Relaxed structures from a DFT study of interstitial W in Sb2Te3 (R-3m)

They can include metastable forms and reference structures, such as a clean host or a free molecule. Learned potentials proposed many of the starting structures, and made any amorphous part.

A periodic cell (Sb20Te30W, charge +4), relaxed in r2SCAN+rVV10 with forces of up to 0.12 eV/Å left:
51
Lattice="10.7161 -3.7122 0 -4.2864 2.4748 -10.3073 0 14.8487 0" pbc="T T T"
Te 4.283 2.496 -10.278
Te -2.162 6.195 -10.26
Te 4.33 9.868 -10.268
Te 0.011 9.889 -10.211
Te 2.114 13.636 -10.248
Sb 4.176 12.482 -8.46
Sb -2.033 16.197 -8.488
Sb 6.42 1.156 -8.35
Sb -2.194 8.499 -8.39
Sb 2.124 1.295 -8.304
Sb 4.308 4.775 -8.349
Sb 0.025 5.009 -8.319
Sb 6.452 8.574 -8.32
Sb 2.077 8.757 -8.253
Sb 0.019 12.499 -8.197
Te 4.219 0.038 -6.666
Te 6.416 3.616 -6.658
Te -2.104 3.71 -6.682
Te 2.169 3.745 -6.617
Te -0.038 7.467 -6.609
Te 2.098 11.197 -6.603
Te -0.038 14.947 -6.593
Te 4.394 7.561 -6.468
Te -2.264 11.222 -6.484
Te 6.371 11.684 -6.433
W 6.431 9.309 -5.607
Te -0.008 2.354 -3.807
Te 8.42 9.796 -3.806
Te 6.433 -1.135 -3.658
Te 4.304 2.525 -3.662
Te 8.585 2.499 -3.715
Te 2.161 6.118 -3.709
Te 0.048 9.839 -3.677
Te 4.518 9.809 -3.727
Te 2.192 13.539 -3.728
Te 6.442 6.169 -3.591
Sb 8.523 -2.467 -2.139
Sb 2.119 1.181 -2.138
Sb -0.021 4.925 -2.061
Sb 4.321 12.394 -2.063
Sb 6.455 1.417 -1.966
Sb 8.581 4.958 -1.997
Sb 2.022 8.491 -1.974
Sb 4.261 4.962 -1.897
Sb 0.134 12.223 -1.85
Sb 6.458 8.558 -1.775
Te 0.05 7.289 -0.163
Te 2.163 11.145 -0.059
Te 4.287 0.049 -0.013
Te 6.471 3.734 -0.002
Te 10.688 11.136 -0.044

A periodic cell (Sb20Te30W, charge +2), relaxed in r2SCAN+rVV10:
51
Lattice="10.7161 -3.7122 0 -4.2864 2.4748 -10.3073 0 14.8487 0" pbc="T T T"
Te 6.359 6.239 -10.295
Te 2.265 6.272 -10.266
Te 4.29 9.775 -10.29
W 4.364 7.406 -8.612
Sb 6.46 1.155 -8.403
Sb 1.96 8.776 -8.418
Sb 4.264 12.345 -8.357
Sb -0.01 12.399 -8.353
Sb -2.124 16.118 -8.369
Sb 2.142 1.205 -8.338
Sb 4.315 4.667 -8.276
Sb 0.059 5.01 -8.342
Sb -2.184 8.697 -8.268
Sb 6.651 8.846 -8.204
Te 4.279 0.012 -6.688
Te -2.122 3.732 -6.694
Te -0.02 14.885 -6.661
Te 2.121 3.741 -6.592
Te 6.466 3.681 -6.592
Te -0.001 7.444 -6.604
Te 2.116 11.211 -6.635
Te 6.399 11.296 -6.572
Te -2.094 11.155 -6.511
Te 4.24 7.477 -6.133
Te -0.006 9.914 -3.952
Te 8.618 2.455 -3.811
Te 6.43 6.155 -3.817
Te 8.521 9.865 -3.792
Te 6.419 -1.194 -3.739
Te -0.005 2.482 -3.673
Te 4.289 2.468 -3.687
Te 2.128 6.11 -3.699
Te 4.266 9.928 -3.663
Te 2.143 13.65 -3.69
Sb 8.632 4.965 -2.338
Sb -0.025 12.377 -2.16
Sb 6.44 1.223 -2.065
Sb 8.538 -2.46 -2.042
Sb -0.034 4.96 -1.978
Sb 4.282 4.976 -2.047
Sb 2.144 8.705 -2.01
Sb 6.392 8.664 -2.042
Sb 2.112 1.279 -1.938
Sb 4.23 12.44 -1.918
Te 4.127 7.531 -0.151
Te 8.575 -0.13 -0.104
Te 2.138 11.202 -0.127
Te -0.024 14.815 -0.071
Te 4.325 0.068 -0.044
Te 2.157 3.775 -0.021
Te 6.414 11.135 -0.038

A periodic cell (Sb20Te30W, charge +2, net moment 2 μB), relaxed in r2SCAN+rVV10 with forces of up to 0.13 eV/Å left:
51
Lattice="10.7161 -3.7122 0 -4.2864 2.4748 -10.3073 0 14.8487 0" pbc="T T T"
Te 2.186 6.22 -10.29
Te 0.01 9.883 -10.237
Te 4.332 9.878 -10.215
Te 2.115 13.626 -10.244
Sb 6.417 1.16 -8.359
Sb 0.024 4.964 -8.391
Sb 4.216 12.386 -8.367
Sb -2.128 16.101 -8.376
Sb 2.134 1.244 -8.312
Sb 4.315 4.891 -8.323
Sb -2.162 8.602 -8.288
Sb 2.116 8.707 -8.348
Sb 6.461 8.666 -8.257
Sb 0.034 12.455 -8.263
Te -2.136 3.715 -6.693
Te 2.142 3.76 -6.664
Te -0.031 7.413 -6.653
Te 4.254 0.036 -6.639
Te 6.418 3.667 -6.644
Te 2.113 11.167 -6.606
Te -0.048 14.91 -6.593
Te 4.182 7.371 -6.495
Te 6.369 11.295 -6.486
Te -2.011 11.07 -6.442
W 6.44 8.692 -5.513
Te 8.449 9.778 -3.758
Te 6.46 -1.12 -3.701
Te -0.037 2.407 -3.722
Te 4.265 2.504 -3.676
Te 8.565 2.493 -3.681
Te 2.122 6.142 -3.663
Te 6.46 6.335 -3.698
Te 0.124 9.825 -3.657
Te 4.469 9.788 -3.679
Te 2.164 13.555 -3.712
Sb 8.501 -2.385 -2.026
Sb 2.092 1.227 -2.026
Sb 6.394 1.322 -1.958
Sb -0.047 4.941 -1.993
Sb 8.667 4.939 -1.999
Sb 4.215 4.966 -1.961
Sb 0.109 12.288 -1.963
Sb 4.315 12.42 -2.037
Sb 2.146 8.557 -1.93
Sb 6.488 8.629 -1.772
Te 0.014 7.406 -0.099
Te 2.163 11.147 -0.066
Te 4.27 -0.034 -0.04
Te 8.554 -0.006 -0.03
Te 2.136 3.73 -0.047
Te 10.679 11.124 -0.035

A periodic cell (Sb20Te30W, charge +3, net moment 1 μB), relaxed in r2SCAN+rVV10 with forces of up to 0.11 eV/Å left:
51
Lattice="10.7161 -3.7122 0 -4.2864 2.4748 -10.3073 0 14.8487 0" pbc="T T T"
Te 2.166 6.243 -10.294
Te 0.01 9.909 -10.236
Te 4.349 9.872 -10.21
Te 2.126 13.663 -10.229
Sb 6.407 1.164 -8.364
Sb 4.305 4.855 -8.361
Sb 0.031 5.007 -8.399
Sb -2.19 8.58 -8.366
Sb 4.243 12.391 -8.356
Sb -2.147 16.128 -8.364
Sb 2.141 1.283 -8.293
Sb 6.488 8.607 -8.281
Sb 2.114 8.737 -8.307
Sb 0.085 12.509 -8.265
Te -2.151 3.729 -6.702
Te 6.419 3.654 -6.679
Te 2.154 3.777 -6.659
Te -0.053 7.441 -6.663
Te 4.253 0.054 -6.64
Te 2.117 11.191 -6.593
Te -0.05 14.945 -6.569
Te 4.25 7.397 -6.495
Te -2.121 11.124 -6.534
Te 6.347 11.418 -6.386
W 6.411 8.86 -5.527
Te -0.03 2.391 -3.797
Te 8.45 9.782 -3.786
Te 6.443 -1.097 -3.712
Te 4.295 2.523 -3.673
Te 8.56 2.515 -3.703
Te 2.127 6.153 -3.688
Te 6.455 6.387 -3.668
Te 0.095 9.85 -3.683
Te 2.174 13.552 -3.724
Te 4.49 9.801 -3.636
Sb 8.517 -2.402 -2.129
Sb 2.116 1.219 -2.083
Sb 8.643 4.991 -2.055
Sb -0.042 4.954 -2.043
Sb 2.113 8.56 -1.954
Sb 4.315 12.449 -2.021
Sb 6.416 1.355 -1.943
Sb 4.231 4.993 -1.949
Sb 0.127 12.292 -1.914
Sb 6.502 8.658 -1.731
Te 2.142 3.747 -0.05
Te 0.008 7.367 -0.141
Te 2.162 11.146 -0.059
Te 4.255 0.005 -0.044
Te 8.55 0.005 -0.025
Te 10.682 11.124 -0.048

A periodic cell (Sb20Te30W, charge +3, net moment 1 μB), relaxed in r2SCAN+rVV10 with forces of up to 0.10 eV/Å left:
51
Lattice="10.7161 -3.7122 0 -4.2864 2.4748 -10.3073 0 14.8487 0" pbc="T T T"
Te 4.322 2.467 -10.26
Te -2.113 6.175 -10.287
Te 2.01 13.644 -10.284
Te 0.058 2.473 -10.218
Te -3.984 2.564 -10.183
Sb 2.125 8.638 -8.465
Sb 6.461 8.652 -8.406
Sb 0.019 4.964 -8.269
Sb -2.126 8.68 -8.26
Sb -0.015 12.363 -8.349
Sb 2.122 1.274 -8.201
Sb 6.501 1.299 -8.205
Sb 4.29 5.015 -8.221
Sb 4.339 12.409 -8.168
Sb -2.042 16.077 -8.222
Te 4.244 7.494 -6.662
Te 2.161 11.132 -6.747
Te -2.108 3.727 -6.56
Te -0.001 7.503 -6.587
Te 6.44 11.102 -6.648
Te -2.18 11.152 -6.615
Te 4.372 -0.005 -6.539
Te 2.119 3.761 -6.526
Te 6.413 3.794 -6.531
Te 0.085 14.783 -6.517
Te 6.408 6.1 -3.768
Te -0.002 9.851 -3.769
Te 4.389 2.427 -3.747
Te 8.633 2.428 -3.696
Te 2.156 6.136 -3.695
Te 4.168 9.951 -3.745
Te 2.175 13.648 -3.721
Te 6.503 -1.328 -3.638
Te 0.036 2.417 -3.623
Te 8.471 9.884 -3.556
Sb 6.222 8.568 -2.213
Sb 0.154 12.328 -2.144
Sb 2.224 1.304 -1.952
Sb 6.45 1.255 -2.015
Sb 4.294 4.925 -1.992
Sb 8.57 4.895 -2.017
Sb 0.037 4.959 -1.952
Sb 2.091 8.633 -2.011
Sb 8.608 -2.209 -1.854
Sb 4.287 12.397 -1.948
W 8.739 10.11 -0.689
Te 8.56 7.402 -0.053
Te 2.101 11.187 -0.06
Te 6.439 3.671 -0.019
Te 10.691 3.702 -0.029
Te 4.224 7.422 -0.014

A periodic cell (Sb20Te30W, charge +3, net moment 1 μB), relaxed in r2SCAN+rVV10:
51
Lattice="10.7161 -3.7122 0 -4.2864 2.4748 -10.3073 0 14.8487 0" pbc="T T T"
Te 4.315 2.441 -10.282
Te 2.171 6.145 -10.27
Te -4.26 9.859 -10.253
Te 4.269 9.884 -10.284
Te -2.152 13.537 -10.287
Te -4.259 17.305 -10.299
Te -2.115 6.14 -10.225
Te -0.008 9.923 -10.221
Sb 2.449 0.998 -8.604
Sb -2.297 15.868 -8.487
Sb 6.588 1.171 -8.275
Sb 4.29 4.862 -8.29
Sb 0.111 5.135 -8.262
Sb 4.302 12.296 -8.258
Sb 6.383 8.623 -8.225
Sb -2.111 8.703 -8.169
Sb 2.121 8.681 -8.164
Sb -0.017 12.408 -8.224
W 0.1 2.37 -8.14
Te 4.275 -0.021 -6.598
Te -2.003 3.666 -6.568
Te 6.425 3.664 -6.573
Te 4.24 7.353 -6.556
Te 2.04 3.711 -6.535
Te 6.316 11.118 -6.478
Te -2.214 11.21 -6.535
Te 2.115 11.202 -6.549
Te -0.063 14.995 -6.455
Te -0.033 7.74 -6.325
Te 6.425 -1.261 -3.79
Te 4.347 9.709 -3.84
Te -0.018 2.459 -3.73
Te 8.694 2.476 -3.684
Te 0.038 9.842 -3.71
Te 8.635 9.81 -3.673
Te 2.111 13.583 -3.73
Te 4.315 2.518 -3.644
Te 2.193 6.149 -3.63
Te 6.467 6.093 -3.642
Sb 4.295 12.255 -2.219
Sb 8.541 -2.517 -2.118
Sb 2.082 1.275 -2.053
Sb 6.514 1.344 -2.041
Sb 0.086 4.98 -1.986
Sb 6.489 8.533 -2.037
Sb 2.225 8.618 -2.004
Sb 8.686 4.944 -1.894
Sb 4.334 4.965 -1.888
Sb 0.048 12.315 -1.937
Te 4.306 -0.049 -0.385
Te 6.419 11.091 0

A periodic cell (Sb38Te57W, charge +4), relaxed in r2SCAN+rVV10:
96
Lattice="-4.2864 9.8991 -10.3073 -15.0026 3.7122 0 -4.2864 12.3739 10.3073" pbc="T T T"
Sb -17.2 12.326 -8.372
Sb -12.858 12.266 -8.388
Sb -8.55 12.314 -8.32
Te -4.273 7.381 -6.665
Te -15 11.11 -6.69
Te -10.701 11.083 -6.673
Te -6.396 11.095 -6.667
Te -12.851 14.74 -6.749
Te -17.111 14.783 -6.719
Te -8.606 14.792 -6.701
Te -10.741 6.155 -3.694
Te -6.397 6.187 -3.678
Te -12.862 9.887 -3.667
Te -8.595 9.865 -3.683
Te -4.273 9.86 -3.683
Te -6.437 13.532 -3.66
Te -8.562 17.255 -3.667
Te -17.122 9.891 -3.639
Te -14.95 13.566 -3.609
Te -10.735 13.571 -3.643
Te -17.226 17.241 -3.645
Te -12.822 17.332 -3.624
Sb -12.856 4.943 -1.97
Sb -8.54 4.95 -2.03
Sb -14.952 8.645 -1.957
Sb -10.716 8.61 -2.029
Sb -6.442 8.618 -2.03
Sb -8.608 12.333 -1.981
Sb -17.156 12.36 -1.992
Sb -6.474 16.004 -2.008
Sb -15.016 16.094 -2.042
Sb -17.239 19.667 -1.974
Sb -4.231 5.042 -1.926
Sb -12.811 12.32 -1.947
Sb -19.369 15.979 -1.942
Sb -10.659 16.061 -1.947
Sb -8.385 19.708 -1.929
Sb -12.794 19.74 -1.792
Te -8.573 7.236 -0.169
Te -19.225 18.544 -0.066
Te -17.079 22.239 -0.085
Te -21.438 22.253 -0.093
Te -10.699 3.686 -0.001
Te -6.42 3.68 -0.016
Te -2.135 3.669 -0.04
Te -12.85 7.391 -0.025
Te -4.297 7.423 -0.021
Te -14.986 11.089 0.046
Te -10.685 11.082 0.032
Te -6.466 11.11 0.047
Te -17.136 14.811 0.037
Te -12.89 14.833 0.016
Te -8.553 14.802 -0.014
Te -15.024 18.51 -0.018
Te -10.689 18.502 0.017
Te -12.847 22.241 0.013
Sb -10.71 5.981 1.821
Sb -6.487 5.991 1.829
Sb -10.907 13.612 1.812
Sb -14.985 6.13 1.918
Sb -12.933 9.926 1.923
Sb -4.249 9.996 1.93
Sb -6.309 13.631 1.857
Sb -14.947 21.033 1.934
Sb -8.589 9.675 1.956
Sb -17.184 9.869 1.964
Sb -15.051 13.583 2.014
Sb -17.062 17.306 2.017
Sb -12.841 17.339 1.97
Sb -8.557 17.289 1.96
Sb -10.709 21.007 1.964
Sb -19.169 21.054 1.968
Te -15.018 8.626 3.599
Te -17.184 12.342 3.645
Te -12.866 12.339 3.628
Te -19.262 16.096 3.637
Te -10.74 16.077 3.587
Te -6.341 16.096 3.563
Te -6.49 8.741 3.736
Te -14.981 16.067 3.689
Te -17.128 19.8 3.655
Te -12.846 19.798 3.653
Te -10.613 8.691 3.788
Te -8.544 12.77 3.77
W -8.552 10.4 4.669
Te -10.5 10.985 6.521
Te -6.628 11.022 6.538
Te -12.779 14.684 6.523
Te -15.011 11.051 6.611
Te -17.104 14.812 6.647
Te -8.539 14.937 6.631
Te -19.305 18.542 6.657
Sb -14.871 13.525 8.19
Sb -10.591 13.567 8.158
Sb -6.439 13.683 8.321
Te -4.302 12.335 10.268

A periodic cell (Sb38Te57W, charge +2, net moment 2 μB), relaxed in r2SCAN+rVV10:
96
Lattice="-4.2864 9.8991 -10.3073 -15.0026 3.7122 0 -4.2864 12.3739 10.3073" pbc="T T T"
Te -4.302 9.888 -10.285
Sb -12.874 12.304 -8.338
Sb -17.184 12.356 -8.332
Sb -8.568 12.355 -8.261
Te -17.143 14.816 -6.663
Te -4.265 7.407 -6.606
Te -15.002 11.129 -6.643
Te -10.708 11.124 -6.619
Te -6.4 11.14 -6.609
Te -12.862 14.808 -6.633
Te -8.587 14.849 -6.638
Te -17.2 17.298 -3.671
Te -10.726 6.186 -3.607
Te -6.44 6.209 -3.612
Te -17.122 9.921 -3.611
Te -12.844 9.926 -3.61
Te -8.587 9.886 -3.639
Te -4.287 9.891 -3.613
Te -15.027 13.622 -3.632
Te -10.712 13.623 -3.604
Te -6.417 13.596 -3.615
Te -8.506 17.28 -3.603
Te -12.829 17.487 -3.645
Sb -15.079 16.121 -2.087
Sb -6.429 8.656 -1.958
Sb -17.145 12.393 -1.956
Sb -8.583 12.373 -1.971
Sb -17.133 19.7 -1.973
Sb -12.844 4.968 -1.913
Sb -8.558 5.018 -1.879
Sb -4.25 5.029 -1.917
Sb -14.947 8.689 -1.924
Sb -10.706 8.665 -1.949
Sb -12.792 12.375 -1.875
Sb -19.376 16.033 -1.853
Sb -10.551 16.085 -1.871
Sb -6.38 16.054 -1.916
Sb -8.462 19.746 -1.932
Sb -12.807 19.808 -1.719
Te -10.701 3.707 0.049
Te -6.415 3.709 0.026
Te -2.146 3.701 -0.011
Te -12.844 7.427 0.038
Te -8.576 7.405 0.023
Te -4.299 7.454 0.046
Te -10.721 11.142 0.015
Te -6.426 11.157 0.013
Te -8.571 14.841 0
Te -17.129 14.88 0.034
Te -19.244 18.537 0.04
Te -17.119 22.243 0.023
Te -21.445 22.275 -0.012
Te -14.98 11.135 0.063
Te -12.847 14.861 0.073
Te -15.008 18.527 0.072
Te -10.677 18.545 0.083
Te -12.845 22.299 0.088
Sb -4.229 9.969 1.885
Sb -10.834 13.605 1.929
Sb -10.698 6.11 1.963
Sb -6.509 6.143 2.006
Sb -14.983 6.161 1.97
Sb -17.172 9.921 2.014
Sb -12.904 9.933 1.979
Sb -14.987 13.626 1.998
Sb -6.308 13.58 2.011
Sb -17.087 17.345 2.047
Sb -12.836 17.334 2.028
Sb -8.564 17.302 2.038
Sb -19.239 21.044 2.006
Sb -14.971 21.031 1.996
Sb -10.711 21.034 2.038
Sb -8.549 9.919 2.212
Te -15.008 8.662 3.646
Te -17.176 12.388 3.645
Te -12.863 12.38 3.683
Te -19.254 16.085 3.696
Te -14.985 16.077 3.717
Te -10.707 16.07 3.679
Te -6.394 16.063 3.665
Te -17.148 19.817 3.703
Te -12.846 19.809 3.714
Te -6.331 8.646 3.811
Te -8.545 12.439 3.806
Te -10.846 8.558 3.87
W -8.606 9.852 4.939
Te -10.554 11.04 6.663
Te -6.595 11.045 6.657
Te -14.967 11.11 6.697
Te -17.115 14.843 6.707
Te -12.817 14.834 6.691
Te -8.566 14.936 6.709
Te -19.291 18.577 6.712
Sb -14.914 13.601 8.351
Sb -10.642 13.712 8.367
Sb -6.426 13.727 8.41

A periodic cell (Sb38Te57W, charge +3, net moment 1 μB), relaxed in r2SCAN+rVV10:
96
Lattice="-4.2864 9.8991 -10.3073 -15.0026 3.7122 0 -4.2864 12.3739 10.3073" pbc="T T T"
Te -19.284 13.615 -10.289
Sb -6.404 8.675 -8.258
Sb -17.17 12.346 -8.349
Sb -12.838 12.312 -8.329
Sb -8.553 12.397 -8.221
Te -17.139 14.804 -6.676
Te -4.244 7.423 -6.596
Te -10.69 11.145 -6.605
Te -14.977 11.156 -6.633
Te -6.377 11.172 -6.6
Te -12.852 14.818 -6.633
Te -8.585 14.886 -6.62
Te -17.106 17.36 -3.768
Te -12.787 17.512 -3.66
Te -10.713 6.213 -3.615
Te -6.423 6.23 -3.619
Te -17.098 9.946 -3.617
Te -12.834 9.936 -3.606
Te -8.56 9.907 -3.644
Te -4.255 9.921 -3.611
Te -14.966 13.622 -3.614
Te -10.677 13.634 -3.589
Te -6.376 13.614 -3.625
Te -8.48 17.28 -3.595
Sb -14.991 16.191 -2.15
Sb -17.023 19.767 -2.09
Sb -10.704 8.695 -1.962
Sb -17.132 12.418 -1.953
Sb -8.557 12.373 -1.968
Sb -8.455 19.769 -1.953
Sb -12.839 4.977 -1.918
Sb -8.55 5.06 -1.892
Sb -4.216 5.064 -1.936
Sb -14.942 8.694 -1.9
Sb -6.421 8.673 -1.95
Sb -12.77 12.394 -1.881
Sb -19.317 16.071 -1.892
Sb -6.333 16.072 -1.937
Sb -10.498 16.068 -1.823
Sb -12.755 19.858 -1.693
Te -2.131 3.711 -0.009
Te -6.392 3.757 0.029
Te -12.825 7.439 0.03
Te -4.286 7.474 0.04
Te -10.675 11.144 0.042
Te -6.318 11.215 -0.044
Te -8.542 14.851 0.005
Te -21.428 22.278 -0.012
Te -17.096 22.254 0.016
Te -10.69 3.719 0.054
Te -8.563 7.465 0.052
Te -14.965 11.143 0.078
Te -17.078 14.894 0.053
Te -12.832 14.876 0.074
Te -19.201 18.562 0.066
Te -14.98 18.555 0.055
Te -10.651 18.571 0.093
Te -12.809 22.321 0.093
Sb -4.106 10.023 1.847
Sb -14.991 6.169 1.939
Sb -10.803 13.6 1.939
Sb -10.717 6.067 1.978
Sb -6.53 6.239 2.042
Sb -17.185 9.927 2.001
Sb -12.941 9.935 1.988
Sb -14.956 13.639 2.037
Sb -6.179 13.665 1.966
Sb -12.797 17.347 2.014
Sb -14.935 21.049 1.992
Sb -19.206 21.085 2.011
Sb -8.439 10.013 2.099
Sb -8.538 17.308 2.075
Sb -17.021 17.379 2.067
Te -15.019 8.68 3.637
Te -17.153 12.397 3.655
Te -12.841 12.383 3.695
Te -19.198 16.116 3.689
Te -14.938 16.095 3.733
Te -10.691 16.073 3.692
Te -6.353 16.088 3.68
Te -17.107 19.845 3.712
Te -12.816 19.823 3.715
Te -6.406 8.723 3.814
Te -8.542 12.366 3.805
Te -10.942 8.494 3.96
W -8.806 9.763 4.845
Te -10.504 11.088 6.646
Te -6.575 11.059 6.645
Te -14.955 11.142 6.664
Te -17.103 14.851 6.7
Te -12.802 14.907 6.741
Te -8.558 14.956 6.711
Te -19.273 18.589 6.704
Sb -14.919 13.604 8.369
Sb -6.408 13.712 8.362
Sb -10.636 13.829 8.458

A periodic cell (Sb38Te57W, charge +4), relaxed in r2SCAN+rVV10:
96
Lattice="-4.2864 9.8991 -10.3073 -15.0026 3.7122 0 -4.2864 12.3739 10.3073" pbc="T T T"
Sb -17.177 12.337 -8.358
Sb -12.839 12.274 -8.362
Sb -8.533 12.328 -8.294
Te -14.993 11.1 -6.655
Te -17.107 14.798 -6.687
Te -12.856 14.751 -6.709
Te -8.605 14.808 -6.655
Te -4.27 7.392 -6.638
Te -10.697 11.09 -6.635
Te -6.389 11.106 -6.628
Te -10.729 6.14 -3.724
Te -6.411 6.17 -3.711
Te -17.13 9.89 -3.68
Te -12.866 9.881 -3.703
Te -8.581 9.862 -3.725
Te -4.275 9.858 -3.717
Te -6.433 13.533 -3.711
Te -14.97 13.569 -3.661
Te -10.724 13.573 -3.683
Te -17.218 17.239 -3.672
Te -12.85 17.337 -3.664
Te -8.553 17.258 -3.687
Sb -10.733 8.606 -2.052
Sb -12.87 4.925 -1.994
Sb -8.56 4.924 -2.034
Sb -4.253 5.036 -1.95
Sb -14.977 8.637 -1.972
Sb -6.451 8.613 -2.043
Sb -17.166 12.35 -2.011
Sb -12.826 12.317 -1.97
Sb -8.609 12.326 -2.007
Sb -19.38 15.98 -1.976
Sb -6.468 15.996 -2.021
Sb -15.039 16.076 -2.049
Sb -10.679 16.054 -1.967
Sb -17.225 19.655 -1.952
Sb -8.396 19.696 -1.932
Sb -12.808 19.743 -1.802
Te -8.57 7.24 -0.171
Te -19.226 18.534 -0.057
Te -21.418 22.249 -0.095
Te -17.089 22.237 -0.076
Te -10.703 3.681 -0.001
Te -6.417 3.684 0.002
Te -2.134 3.666 -0.041
Te -12.85 7.391 -0.037
Te -4.289 7.415 -0.017
Te -14.991 11.088 0.033
Te -10.691 11.091 0.015
Te -6.462 11.108 0.046
Te -17.14 14.802 0.04
Te -12.896 14.835 0.007
Te -8.556 14.812 -0.032
Te -15.025 18.504 0.006
Te -10.697 18.515 0.009
Te -12.848 22.251 0.013
Sb -10.685 5.992 1.836
Sb -6.471 6.01 1.846
Sb -10.9 13.63 1.82
Sb -14.967 6.149 1.934
Sb -12.92 9.934 1.925
Sb -6.305 13.632 1.895
Sb -8.588 9.678 1.959
Sb -17.176 9.888 1.994
Sb -4.268 9.979 1.951
Sb -15.044 13.595 2.019
Sb -17.062 17.316 2.024
Sb -12.835 17.342 1.993
Sb -8.536 17.296 1.977
Sb -19.157 21.048 1.986
Sb -14.938 21.032 1.955
Sb -10.694 21.03 1.974
Te -15.002 8.634 3.635
Te -12.855 12.34 3.65
Te -10.725 16.069 3.621
Te -6.354 16.094 3.61
Te -17.175 12.35 3.684
Te -19.274 16.096 3.668
Te -14.986 16.065 3.715
Te -17.119 19.797 3.692
Te -12.84 19.797 3.685
Te -10.614 8.692 3.801
Te -6.497 8.732 3.788
Te -8.568 12.774 3.784
W -8.561 10.404 4.679
Te -10.531 11.011 6.501
Te -6.608 11.013 6.546
Te -12.775 14.689 6.483
Te -14.985 11.029 6.584
Te -17.112 14.794 6.606
Te -8.528 14.931 6.582
Te -19.303 18.535 6.619
Sb -10.597 13.571 8.131
Sb -14.884 13.501 8.174
Sb -6.456 13.67 8.303
Te -4.294 12.339 10.274

A periodic cell (Sb38Te57W, charge +2, net moment 2 μB), relaxed in r2SCAN+rVV10:
96
Lattice="-4.2864 9.8991 -10.3073 -15.0026 3.7122 0 -4.2864 12.3739 10.3073" pbc="T T T"
Te -4.294 9.888 -10.275
Sb -6.404 8.671 -8.259
Sb -12.85 12.329 -8.318
Sb -17.159 12.369 -8.313
Sb -8.556 12.371 -8.239
Te -4.264 7.414 -6.572
Te -14.99 11.138 -6.605
Te -10.709 11.138 -6.582
Te -6.406 11.142 -6.574
Te -17.139 14.834 -6.625
Te -12.86 14.827 -6.597
Te -8.584 14.856 -6.585
Te -6.434 6.197 -3.653
Te -17.125 9.918 -3.651
Te -8.576 9.884 -3.671
Te -4.299 9.894 -3.651
Te -15.034 13.637 -3.683
Te -6.411 13.587 -3.653
Te -17.199 17.299 -3.688
Te -12.82 17.463 -3.678
Te -10.728 6.181 -3.647
Te -12.852 9.921 -3.647
Te -10.698 13.621 -3.635
Te -8.497 17.279 -3.625
Sb -15.069 16.119 -2.106
Sb -6.438 8.648 -1.961
Sb -10.73 8.656 -1.971
Sb -17.162 12.393 -1.983
Sb -8.58 12.354 -1.982
Sb -17.123 19.711 -1.969
Sb -12.867 4.951 -1.937
Sb -8.571 5.006 -1.908
Sb -4.267 5.015 -1.941
Sb -14.973 8.674 -1.939
Sb -12.811 12.372 -1.9
Sb -19.37 16.033 -1.882
Sb -6.378 16.049 -1.939
Sb -10.556 16.06 -1.873
Sb -8.476 19.729 -1.916
Sb -12.819 19.796 -1.725
Te -10.708 3.71 0.043
Te -6.415 3.709 0.016
Te -2.14 3.694 -0.011
Te -12.848 7.423 0.027
Te -8.572 7.396 0.014
Te -4.287 7.451 0.043
Te -6.43 11.143 0.032
Te -10.739 11.152 -0.003
Te -8.563 14.848 -0.007
Te -17.124 14.869 0.037
Te -19.25 18.541 0.047
Te -21.431 22.273 -0.005
Te -17.126 22.257 0.025
Te -14.991 11.136 0.054
Te -12.853 14.86 0.07
Te -15.009 18.531 0.086
Te -10.684 18.545 0.082
Te -12.845 22.291 0.085
Sb -4.234 9.954 1.924
Sb -10.828 13.628 1.928
Sb -10.678 6.114 1.97
Sb -14.974 6.176 1.989
Sb -6.479 6.169 2.024
Sb -17.163 9.935 2.042
Sb -12.91 9.95 1.964
Sb -14.99 13.635 2.02
Sb -19.221 21.044 2.033
Sb -14.963 21.035 2.017
Sb -6.325 13.579 2.06
Sb -17.082 17.342 2.056
Sb -12.83 17.341 2.054
Sb -8.543 17.312 2.056
Sb -8.601 9.915 2.192
Te -15.001 8.67 3.686
Te -17.161 12.385 3.702
Te -12.863 12.381 3.701
Te -19.267 16.079 3.736
Te -10.705 16.07 3.712
Te -6.394 16.081 3.718
Te -17.137 19.81 3.741
Te -12.848 19.812 3.748
Te -10.828 8.591 3.842
Te -8.578 12.464 3.833
Te -14.99 16.08 3.757
Te -6.301 8.609 3.856
W -8.576 9.865 4.922
Te -6.581 11.033 6.646
Te -10.575 11.062 6.629
Te -12.815 14.824 6.649
Te -14.953 11.101 6.657
Te -17.128 14.826 6.67
Te -8.558 14.925 6.67
Te -19.302 18.565 6.67
Sb -14.928 13.581 8.326
Sb -10.663 13.707 8.358
Sb -6.449 13.711 8.397

A periodic cell (Sb20Te30W, charge +2, net moment 2 μB), relaxed in r2SCAN+rVV10:
51
Lattice="10.7161 -3.7122 0 -4.2864 2.4748 -10.3073 0 14.8487 0" pbc="T T T"
Te -4.215 2.446 -10.275
Te 4.343 9.84 -10.267
Te 0.104 9.942 -10.277
Te -2.032 13.596 -10.251
W -2.489 10.883 -9.746
Sb -2.174 8.41 -8.484
Sb -0.013 4.931 -8.35
Sb 4.186 4.873 -8.353
Sb 2.194 1.242 -8.316
Sb 6.437 1.211 -8.335
Sb 2.162 8.659 -8.292
Sb 6.329 8.653 -8.3
Sb 4.431 12.372 -8.258
Sb -2.106 16.07 -8.235
Sb 0.307 12.416 -8.11
Te -2.004 11.116 -6.871
Te 6.383 3.781 -6.7
Te 4.294 7.352 -6.652
Te -0.024 7.486 -6.676
Te 4.298 0.053 -6.606
Te 2.053 3.737 -6.582
Te -2.159 3.767 -6.624
Te 2.348 11.107 -6.493
Te 6.49 11.274 -6.494
Te 0.086 14.884 -6.529
Te 0.043 2.279 -3.832
Te 8.522 2.454 -3.77
Te 2.063 6.106 -3.824
Te 6.321 6.252 -3.779
Te 6.499 -1.28 -3.692
Te 4.331 2.445 -3.733
Te 8.647 9.839 -3.656
Te -0.024 9.923 -3.717
Te 2.242 13.511 -3.651
Te 4.312 9.859 -3.581
Sb -0.075 4.801 -2.214
Sb 2.065 8.561 -2.225
Sb 2.183 1.142 -2.082
Sb 4.284 4.925 -2.061
Sb 8.466 4.972 -2.127
Sb 8.6 -2.522 -2.004
Sb 6.417 1.217 -1.969
Sb 6.462 8.671 -1.931
Sb 0.016 12.36 -1.881
Sb 4.381 12.369 -1.902
Te 10.364 3.471 -0.252
Te 2.1 3.672 -0.069
Te 6.374 3.756 -0.078
Te 4.306 0.017 -0.002
Te 8.573 -0.021 -0.039
Te 6.553 11.146 -0.005
